Relaxed structures: TaNb3S8

In TaNb3S8, every S atom was replaced by O, Se or Te. Each began in the structure of TaNb3S8, and the atoms and the lattice relaxed within its symmetry.

TaNb3Se8 (P2/m), held on the lattice of TaNb3S8, relaxed in PBE+D3(BJ) (VASP):
{"group": "P2/m", "cell": {"a": 5.757, "b": 3.326, "c": 12.047, "beta": 99.3}, "sites": [["Nb", "1e", 0.5, 0.5, 0], ["Nb", "1f", 0, 0.5, 0.5], ["Nb", "1g", 0.5, 0, 0.5], ["Se", "2m", 0.1185, 0, 0.3574], ["Se", "2m", 0.381, 0, 0.1427], ["Se", "2n", 0.1178, 0.5, 0.8574], ["Se", "2n", 0.3817, 0.5, 0.6427], ["Ta", "1a", 0, 0, 0]]}
